Relaxed structures: InSe

Sheets with different numbers of (001) layers were taken from layered InSe, stacked as in the bulk. Each sheet stands free in vacuum, and its atoms and in-plane lattice relaxed.

InSe (C2/m), relaxed in PBE+D3(BJ) (GPAW):
{"group": "C2/m", "cell": {"a": 11.847, "b": 4.127, "c": 4.504, "beta": 110.77}, "sites": [["In", "4i", 0.1146, 0, 0.9777], ["Se", "4i", 0.1535, 0.5, 0.634]]}

A sheet of InSe (C2/m), 1 layer, relaxed in PBE+D3(BJ) (GPAW):
4
Lattice="4.0306 0 0 -2.0153 5.5433 0 0 0 16.0865" pbc="T T F"
Se 2.015 2.416 6.33
In 0 1.345 7.706
In 2.015 4.198 8.38
Se 0 3.127 9.757

A sheet of InSe (C2/m), 2 layers, relaxed in PBE+D3(BJ) (GPAW):
8
Lattice="4.0524 0 0 -2.0262 5.7006 0 0 0 20.2984" pbc="T T F"
Se 2.026 2.524 6.173
In 0 1.447 7.553
In 2.026 4.417 8.102
Se 0 3.344 9.479
Se 2.026 0.823 10.82
In 2.026 5.45 12.196
In 2.026 2.719 12.746
Se 0 1.643 14.126

A sheet of InSe (C2/m), 3 layers, relaxed in PBE+D3(BJ) (GPAW):
12
Lattice="4.066 0 0 -2.033 5.7631 0 0 0 24.5103" pbc="T T F"
Se 2.033 2.587 6.097
In 0 1.508 7.476
In 2.033 4.517 7.989
Se 0 3.443 9.367
Se 2.033 0.868 10.646
In 2.033 5.58 12.049
In 2.033 2.845 12.461
Se 0 1.794 13.865
Se 0 4.982 15.143
In 2.033 3.907 16.521
In 2.033 1.154 17.034
Se 0 0.075 18.413
